Relaxed structures: TaMo3S7Se

In TaMo3S7Se, one S atom in 28 (site 3 of 7) was replaced by P, As or Br. All runs used one cell of 48 atoms, in which the atoms and the lattice relaxed.

P substituting for S (site 3 of 7) in TaMo3S7Se (P3m1), 1 in 28, relaxed in r2SCAN+D3(BJ):
{"group": "P3m1", "cell": {"a": 6.453, "c": 24.745}, "sites": [["Mo", "1a", 0, 0, 0.3708], ["Mo", "1a", 0, 0, 0.8754], ["Mo", "1c", "2/3", "1/3", 0.628], ["Mo", "3d", "1/6", "1/3", 0.628], ["Mo", "3d", 0.5, 0, 0.3709], ["Mo", "3d", 0.5, 0, 0.8756], ["P", "1a", 0, 0, 0.0573], ["S", "1a", 0, 0, 0.1886], ["S", "1a", 0, 0, 0.566], ["S", "1a", 0, 0, 0.6901], ["S", "1c", "2/3", "1/3", 0.3095], ["S", "1c", "2/3", "1/3", 0.8136], ["S", "1c", "2/3", "1/3", 0.9376], ["S", "3d", 0, 0.5, 0.566], ["S", "3d", 0.0003, 0.5001, 0.1871], ["S", "3d", 0.1663, 0.3326, 0.9376], ["S", "3d", 0.1668, 0.3336, 0.8135], ["S", "3d", 0.1668, 0.3337, 0.3095], ["S", "3d", 0.5, 0, 0.6901], ["S", "3d", 0.5001, 0.0002, 0.0596], ["Se", "1c", "2/3", "1/3", 0.4394], ["Se", "3d", 0.1666, 0.3332, 0.4393], ["Ta", "1c", "2/3", "1/3", 0.1236], ["Ta", "3d", 0.163, 0.3261, 0.1228]]}

P substituting for S (site 3 of 7) in TaMo3S7Se (P3m1), 1 in 28, relaxed in rVV10:
{"group": "P3m1", "cell": {"a": 6.546, "c": 24.914}, "sites": [["Mo", "1a", 0, 0, 0.3706], ["Mo", "1a", 0, 0, 0.8752], ["Mo", "1c", "2/3", "1/3", 0.6282], ["Mo", "3d", 0, 0.5, 0.3707], ["Mo", "3d", "1/6", "1/3", 0.6282], ["Mo", "3d", 0.5, 0, 0.8754], ["P", "1a", 0, 0, 0.0571], ["S", "1a", 0, 0, 0.189], ["S", "1a", 0, 0, 0.5656], ["S", "1a", 0, 0, 0.6908], ["S", "1c", "2/3", "1/3", 0.3089], ["S", "1c", "2/3", "1/3", 0.8129], ["S", "1c", "2/3", "1/3", 0.9379], ["S", "3d", 0, 0.5, 0.5656], ["S", "3d", 0.0001, 0.5, 0.1877], ["S", "3d", 0.1663, 0.3325, 0.9379], ["S", "3d", 0.1668, 0.3336, 0.8128], ["S", "3d", 0.1668, 0.3336, 0.3089], ["S", "3d", 0.5, 0, 0.6908], ["S", "3d", 0.5002, 0.0003, 0.0591], ["Se", "1c", "2/3", "1/3", 0.4401], ["Se", "3d", 0.1666, 0.3332, 0.4401], ["Ta", "1c", "2/3", "1/3", 0.1237], ["Ta", "3d", 0.1636, 0.3273, 0.1228]]}

P substituting for S (site 3 of 7) in TaMo3S7Se (P3m1), 1 in 28, relaxed in HSE06+D3(BJ):
{"group": "P3m1", "cell": {"a": 6.338, "c": 23.859}, "sites": [["Mo", "1a", 0, 0, 0.371], ["Mo", "1a", 0, 0, 0.8753], ["Mo", "1c", "2/3", "1/3", 0.6277], ["Mo", "3d", 0, 0.5, 0.3712], ["Mo", "3d", "1/6", "1/3", 0.6277], ["Mo", "3d", 0.5, 0.0001, 0.8757], ["P", "1a", 0, 0, 0.0548], ["S", "1a", 0, 0, 0.1908], ["S", "1a", 0, 0, 0.5635], ["S", "1a", 0, 0, 0.6919], ["S", "1c", "2/3", "1/3", 0.3076], ["S", "1c", "2/3", "1/3", 0.8115], ["S", "1c", "2/3", "1/3", 0.9398], ["S", "3d", 0, 0.5, 0.5635], ["S", "3d", 0, 0.5, 0.1899], ["S", "3d", 0.166, 0.332, 0.9398], ["S", "3d", 0.1669, 0.3338, 0.8114], ["S", "3d", 0.1669, 0.3339, 0.3076], ["S", "3d", 0.5, 0, 0.6919], ["S", "3d", 0.5003, 0.0005, 0.0568], ["Se", "1c", "2/3", "1/3", 0.442], ["Se", "3d", 0.1666, 0.3331, 0.4419], ["Ta", "1c", "2/3", "1/3", 0.1236], ["Ta", "3d", 0.1641, 0.3282, 0.1229]]}

As substituting for S (site 3 of 7) in TaMo3S7Se (P3m1), 1 in 28, relaxed in r2SCAN+D3(BJ):
{"group": "P3m1", "cell": {"a": 6.448, "c": 24.859}, "sites": [["As", "1a", 0, 0, 0.0504], ["Mo", "1a", 0, 0, 0.3717], ["Mo", "1a", 0, 0, 0.8741], ["Mo", "1c", "2/3", "1/3", 0.6277], ["Mo", "3d", 0, 0.5, 0.3718], ["Mo", "3d", 0.1667, 0.3333, 0.6277], ["Mo", "3d", 0.5, 0.0001, 0.8741], ["S", "1a", 0, 0, 0.1898], ["S", "1a", 0, 0, 0.5659], ["S", "1a", 0, 0, 0.6895], ["S", "1c", "2/3", "1/3", 0.3106], ["S", "1c", "2/3", "1/3", 0.8123], ["S", "1c", "2/3", "1/3", 0.936], ["S", "3d", 0, 0.5, 0.6895], ["S", "3d", 0.0009, 0.5004, 0.0615], ["S", "3d", 0.0022, 0.5011, 0.1883], ["S", "3d", "1/6", "1/3", 0.8123], ["S", "3d", 0.1667, 0.3333, 0.9359], ["S", "3d", 0.1667, 0.3334, 0.3106], ["S", "3d", 0.5, 0, 0.5659], ["Se", "1c", "2/3", "1/3", 0.4399], ["Se", "3d", 0.1667, 0.3333, 0.4399], ["Ta", "1c", "2/3", "1/3", 0.1244], ["Ta", "3d", 0.1628, 0.3255, 0.1253]]}

As substituting for S (site 3 of 7) in TaMo3S7Se (P3m1), 1 in 28, relaxed in rVV10:
{"group": "P3m1", "cell": {"a": 6.535, "c": 25.074}, "sites": [["As", "1a", 0, 0, 0.0488], ["Mo", "1a", 0, 0, 0.3717], ["Mo", "1a", 0, 0, 0.8735], ["Mo", "1c", "2/3", "1/3", 0.6278], ["Mo", "3d", 0.1667, 0.3333, 0.6278], ["Mo", "3d", 0.5, 0, 0.3717], ["Mo", "3d", 0.5001, 0.0002, 0.8735], ["S", "1a", 0, 0, 0.1909], ["S", "1a", 0, 0, 0.5655], ["S", "1a", 0, 0, 0.69], ["S", "1c", "2/3", "1/3", 0.3102], ["S", "1c", "2/3", "1/3", 0.8113], ["S", "1c", "2/3", "1/3", 0.9359], ["S", "3d", 0, 0.5, 0.69], ["S", "3d", 0.0008, 0.5004, 0.0614], ["S", "3d", 0.0023, 0.5012, 0.1891], ["S", "3d", 0.1666, 0.3333, 0.8113], ["S", "3d", 0.1667, 0.3333, 0.3102], ["S", "3d", 0.1668, 0.3336, 0.9357], ["S", "3d", 0.5, 0, 0.5655], ["Se", "1c", "2/3", "1/3", 0.4408], ["Se", "3d", 0.1667, 0.3333, 0.4407], ["Ta", "1c", "2/3", "1/3", 0.1245], ["Ta", "3d", 0.1628, 0.3256, 0.126]]}

As substituting for S (site 3 of 7) in TaMo3S7Se (P3m1), 1 in 28, relaxed in HSE06+D3(BJ):
{"group": "P3m1", "cell": {"a": 6.317, "c": 24.041}, "sites": [["As", "1a", 0, 0, 0.046], ["Mo", "1a", 0, 0, 0.3723], ["Mo", "1a", 0, 0, 0.8735], ["Mo", "1c", "2/3", "1/3", 0.6271], ["Mo", "3d", 0.1667, 0.3333, 0.6271], ["Mo", "3d", 0.5, 0, 0.3723], ["Mo", "3d", 0.5002, 0.0003, 0.8735], ["S", "1a", 0, 0, 0.1935], ["S", "1a", 0, 0, 0.5633], ["S", "1a", 0, 0, 0.691], ["S", "1c", "2/3", "1/3", 0.3091], ["S", "1c", "2/3", "1/3", 0.8096], ["S", "1c", "2/3", "1/3", 0.9376], ["S", "3d", 0, 0.5, 0.691], ["S", "3d", 0.0013, 0.5006, 0.0589], ["S", "3d", 0.0029, 0.5014, 0.1916], ["S", "3d", 0.1666, 0.3332, 0.8096], ["S", "3d", 0.1667, 0.3334, 0.309], ["S", "3d", 0.1669, 0.3337, 0.9374], ["S", "3d", 0.5, 0, 0.5633], ["Se", "1c", "2/3", "1/3", 0.4428], ["Se", "3d", 0.1667, 0.3333, 0.4428], ["Ta", "1c", "2/3", "1/3", 0.1243], ["Ta", "3d", 0.1632, 0.3263, 0.1267]]}

Br substituting for S (site 3 of 7) in TaMo3S7Se (P3m1), 1 in 28, relaxed in r2SCAN+D3(BJ):
{"group": "P3m1", "cell": {"a": 6.453, "c": 24.895}, "sites": [["Br", "1a", 0, 0, 0.0541], ["Mo", "1a", 0, 0, 0.3718], ["Mo", "1a", 0, 0, 0.8735], ["Mo", "1c", "2/3", "1/3", 0.6273], ["Mo", "3d", 0.0001, 0.5, 0.3717], ["Mo", "3d", 0.1667, 0.3333, 0.6273], ["Mo", "3d", 0.5001, 0.0003, 0.8735], ["S", "1a", 0, 0, 0.1848], ["S", "1a", 0, 0, 0.5656], ["S", "1a", 0, 0, 0.689], ["S", "1c", "2/3", "1/3", 0.3107], ["S", "1c", "2/3", "1/3", 0.8117], ["S", "1c", "2/3", "1/3", 0.9353], ["S", "3d", 0, 0.5, 0.689], ["S", "3d", 0.1665, 0.333, 0.3107], ["S", "3d", 0.1666, 0.3332, 0.8118], ["S", "3d", 0.1671, 0.3341, 0.9351], ["S", "3d", 0.5, 0, 0.5656], ["S", "3d", 0.5007, 0.0015, 0.1906], ["S", "3d", 0.5013, 0.0025, 0.0618], ["Se", "1c", "2/3", "1/3", 0.4397], ["Se", "3d", 0.1667, 0.3334, 0.4398], ["Ta", "1c", "2/3", "1/3", 0.1265], ["Ta", "3d", 0.1757, 0.3514, 0.1263]]}

Br substituting for S (site 3 of 7) in TaMo3S7Se (P3m1), 1 in 28, relaxed in rVV10:
{"group": "P3m1", "cell": {"a": 6.546, "c": 25.062}, "sites": [["Br", "1a", 0, 0, 0.053], ["Mo", "1a", 0, 0, 0.3716], ["Mo", "1a", 0, 0, 0.8735], ["Mo", "1c", "2/3", "1/3", 0.6276], ["Mo", "3d", 0.0001, 0.5, 0.3716], ["Mo", "3d", 0.1667, 0.3333, 0.6276], ["Mo", "3d", 0.5001, 0.0003, 0.8734], ["S", "1a", 0, 0, 0.1849], ["S", "1a", 0, 0, 0.5654], ["S", "1a", 0, 0, 0.6898], ["S", "1c", "2/3", "1/3", 0.3101], ["S", "1c", "2/3", "1/3", 0.8112], ["S", "1c", "2/3", "1/3", 0.9358], ["S", "3d", 0, 0.5, 0.6898], ["S", "3d", 0.1665, 0.333, 0.31], ["S", "3d", 0.1666, 0.3332, 0.8113], ["S", "3d", 0.1671, 0.3342, 0.9355], ["S", "3d", 0.5, 0, 0.5654], ["S", "3d", 0.5008, 0.0017, 0.1909], ["S", "3d", 0.5013, 0.0025, 0.0611], ["Se", "1c", "2/3", "1/3", 0.4405], ["Se", "3d", 0.1667, 0.3334, 0.4406], ["Ta", "1c", "2/3", "1/3", 0.1263], ["Ta", "3d", 0.1759, 0.3518, 0.1262]]}

Br substituting for S (site 3 of 7) in TaMo3S7Se (P3m1), 1 in 28, relaxed in HSE06+D3(BJ):
{"group": "P3m1", "cell": {"a": 6.34, "c": 24.002}, "sites": [["Br", "1a", 0, 0, 0.0524], ["Mo", "1a", 0, 0, 0.372], ["Mo", "1a", 0, 0, 0.8736], ["Mo", "1c", "2/3", "1/3", 0.6269], ["Mo", "3d", 0.0001, 0.5, 0.3719], ["Mo", "3d", 0.1667, 0.3333, 0.6269], ["Mo", "3d", 0.5002, 0.0003, 0.8734], ["S", "1a", 0, 0, 0.1882], ["S", "1a", 0, 0, 0.5631], ["S", "1a", 0, 0, 0.6907], ["S", "1c", "2/3", "1/3", 0.3088], ["S", "1c", "2/3", "1/3", 0.8096], ["S", "1c", "2/3", "1/3", 0.9375], ["S", "3d", 0, 0.5, 0.6908], ["S", "3d", 0.1665, 0.333, 0.3087], ["S", "3d", 0.1666, 0.3331, 0.8097], ["S", "3d", 0.1673, 0.3345, 0.9372], ["S", "3d", 0.5, 0, 0.5631], ["S", "3d", 0.501, 0.0019, 0.1932], ["S", "3d", 0.5011, 0.0022, 0.0592], ["Se", "1c", "2/3", "1/3", 0.4422], ["Se", "3d", 0.1667, 0.3334, 0.4423], ["Ta", "1c", "2/3", "1/3", 0.1265], ["Ta", "3d", 0.1752, 0.3504, 0.1265]]}
